Relaxed structures: SrBaHf2O6

In SrBaHf2O6, every Hf atom was replaced by Zr or Nb. Each began in the structure of SrBaHf2O6, and the atoms and the lattice relaxed within its symmetry.

SrBaNb2O6 (P4/mmm), relaxed in PBEsol (VASP):
{"group": "P4/mmm", "cell": {"a": 4.045, "c": 8.086}, "sites": [["Ba", "1c", 0.5, 0.5, 0], ["Nb", "2g", 0, 0, 0.253], ["O", "1a", 0, 0, 0], ["O", "1b", 0, 0, 0.5], ["O", "4i", 0, 0.5, 0.2561], ["Sr", "1d", 0.5, 0.5, 0.5]]}
